Relaxed structures: Cr2Ni9Sn

One point defect at a time was put into Cr2Ni9Sn: Sn-on-Ni antisite (site 1 of 4); Ni vacancy (site 4 of 4); Sn vacancy. The perfect cell has 48 atoms. Its lattice was held, and the atoms relaxed.

Cr2Ni9Sn (P4/mmm), spin-polarized, relaxed in r2SCAN:
{"group": "P4/mmm", "cell": {"a": 3.587, "c": 10.728}, "sites": [["Cr", "2g", 0, 0, 0.3387], ["Ni", "1c", 0.5, 0.5, 0], ["Ni", "2e", 0, 0.5, 0.5], ["Ni", "2h", 0.5, 0.5, 0.3384], ["Ni", "4i", 0, 0.5, 0.1782], ["Sn", "1a", 0, 0, 0]]}

Cr2Ni9Sn (P4/mmm), spin-polarized, relaxed in PBEsol:
{"group": "P4/mmm", "cell": {"a": 3.56, "c": 10.653}, "sites": [["Cr", "2g", 0, 0, 0.3388], ["Ni", "1c", 0.5, 0.5, 0], ["Ni", "2e", 0, 0.5, 0.5], ["Ni", "2h", 0.5, 0.5, 0.3396], ["Ni", "4i", 0, 0.5, 0.1809], ["Sn", "1a", 0, 0, 0]]}

A neutral Sn-on-Ni antisite (site 1 of 4) in Cr2Ni9Sn (P4/mmm), 48-atom cell, spin-polarized, relaxed in r2SCAN:
{"group": "I4/mmm", "cell": {"a": 7.174, "c": 21.456}, "sites": [["Cr", "16m", 0.2489, 0.2489, 0.3297], ["Ni", "2a", 0, 0, 0], ["Ni", "4c", 0, 0.5, 0], ["Ni", "4e", 0, 0, 0.1705], ["Ni", "4e", 0, 0, 0.3315], ["Ni", "8g", 0, 0.5, 0.17], ["Ni", "16n", 0, 0.2498, 0.0912], ["Ni", "16n", 0, 0.2498, 0.2501], ["Ni", "16n", 0, 0.2549, 0.4122], ["Sn", "2b", 0, 0, 0.5], ["Sn", "8h", 0.2335, 0.2335, 0]]}

A neutral Sn-on-Ni antisite (site 1 of 4) in Cr2Ni9Sn (P4/mmm), 48-atom cell, spin-polarized, relaxed in PBEsol:
{"group": "I4/mmm", "cell": {"a": 7.119, "c": 21.306}, "sites": [["Cr", "16m", 0.2491, 0.2491, 0.1703], ["Ni", "2b", 0, 0, 0.5], ["Ni", "4c", 0, 0.5, 0], ["Ni", "4e", 0, 0, 0.1691], ["Ni", "4e", 0, 0, 0.329], ["Ni", "8g", 0, 0.5, 0.1706], ["Ni", "16n", 0, 0.2498, 0.2499], ["Ni", "16n", 0, 0.2498, 0.4075], ["Ni", "16n", 0, 0.2546, 0.0893], ["Sn", "2a", 0, 0, 0], ["Sn", "8h", 0.2339, 0.2339, 0.5]]}

A neutral Ni vacancy (site 4 of 4) in Cr2Ni9Sn (P4/mmm), 48-atom cell, spin-polarized, relaxed in r2SCAN:
{"group": "Imm2", "cell": {"a": 7.174, "b": 7.174, "c": 21.456}, "sites": [["Cr", "4c", 0.2427, 0, 0.4168], ["Cr", "4c", 0.2487, 0.5, 0.0804], ["Cr", "4c", 0.2489, 0.5, 0.4196], ["Cr", "4c", 0.2498, 0.5, 0.5808], ["Ni", "2a", 0, 0, 0.1621], ["Ni", "2a", 0, 0, 0.4994], ["Ni", "2a", 0, 0, 0.6605], ["Ni", "2a", 0, 0, 0.8392], ["Ni", "2a", 0, 0, 0.9995], ["Ni", "2b", 0, 0.5, 0.16], ["Ni", "2b", 0, 0.5, 0.3384], ["Ni", "2b", 0, 0.5, 0.5007], ["Ni", "2b", 0, 0.5, 0.6628], ["Ni", "2b", 0, 0.5, 0.8393], ["Ni", "2b", 0, 0.5, 0.9991], ["Ni", "4d", 0, 0.2485, 0.0806], ["Ni", "4d", 0, 0.2503, 0.5811], ["Ni", "4d", 0, 0.2508, 0.9189], ["Ni", "4d", 0, 0.2514, 0.4187], ["Ni", "4d", 0, 0.2554, 0.7499], ["Ni", "4d", 0, 0.2562, 0.2486], ["Ni", "8e", 0.2492, 0.2463, 0.839], ["Ni", "8e", 0.2496, 0.2492, 0.4997], ["Ni", "8e", 0.2497, 0.2521, 0.6614], ["Sn", "4c", 0.2392, 0, 0.2545], ["Sn", "4c", 0.2461, 0, 0.7494]]}

A neutral Ni vacancy (site 4 of 4) in Cr2Ni9Sn (P4/mmm), 48-atom cell, spin-polarized, relaxed in PBEsol:
{"group": "Imm2", "cell": {"a": 7.119, "b": 7.119, "c": 21.306}, "sites": [["Cr", "4c", 0.2437, 0, 0.4174], ["Cr", "4c", 0.2482, 0.5, 0.0805], ["Cr", "4c", 0.2491, 0.5, 0.5809], ["Cr", "4c", 0.2494, 0.5, 0.4195], ["Ni", "2a", 0, 0, 0.1606], ["Ni", "2a", 0, 0, 0.4997], ["Ni", "2a", 0, 0, 0.6591], ["Ni", "2a", 0, 0, 0.8407], ["Ni", "2a", 0, 0, 0.9998], ["Ni", "2b", 0, 0.5, 0.1585], ["Ni", "2b", 0, 0.5, 0.3401], ["Ni", "2b", 0, 0.5, 0.5002], ["Ni", "2b", 0, 0.5, 0.6611], ["Ni", "2b", 0, 0.5, 0.8408], ["Ni", "2b", 0, 0.5, 0.9992], ["Ni", "4d", 0, 0.2483, 0.0801], ["Ni", "4d", 0, 0.2489, 0.4191], ["Ni", "4d", 0, 0.25, 0.9196], ["Ni", "4d", 0, 0.2502, 0.5804], ["Ni", "4d", 0, 0.2571, 0.7499], ["Ni", "4d", 0, 0.2582, 0.2481], ["Ni", "8e", 0.2495, 0.2496, 0.4998], ["Ni", "8e", 0.2497, 0.2517, 0.6599], ["Ni", "8e", 0.25, 0.2524, 0.3404], ["Sn", "4c", 0.2378, 0, 0.2545], ["Sn", "4c", 0.2446, 0, 0.7497]]}

A neutral Sn vacancy in Cr2Ni9Sn (P4/mmm), 48-atom cell, spin-polarized, relaxed in r2SCAN:
{"group": "I4/mmm", "cell": {"a": 7.174, "c": 21.456}, "sites": [["Cr", "4e", 0, 0, 0.1694], ["Cr", "4e", 0, 0, 0.331], ["Cr", "8g", 0, 0.5, 0.1676], ["Ni", "8h", 0.2354, 0.2354, 0], ["Ni", "16m", 0.249, 0.249, 0.1682], ["Ni", "16n", 0, 0.241, 0.0865], ["Ni", "16n", 0, 0.2507, 0.4123], ["Ni", "16n", 0, 0.2508, 0.2498], ["Sn", "2b", 0, 0, 0.5], ["Sn", "4c", 0, 0.5, 0]]}

A neutral Sn vacancy in Cr2Ni9Sn (P4/mmm), 48-atom cell, spin-polarized, relaxed in PBEsol:
{"group": "I4/mmm", "cell": {"a": 7.119, "c": 21.306}, "sites": [["Cr", "4e", 0, 0, 0.1682], ["Cr", "4e", 0, 0, 0.3312], ["Cr", "8g", 0, 0.5, 0.167], ["Ni", "8h", 0.2339, 0.2339, 0], ["Ni", "16m", 0.2496, 0.2496, 0.1694], ["Ni", "16n", 0, 0.2437, 0.0894], ["Ni", "16n", 0, 0.2504, 0.4102], ["Ni", "16n", 0, 0.2509, 0.2499], ["Sn", "2b", 0, 0, 0.5], ["Sn", "4c", 0, 0.5, 0]]}
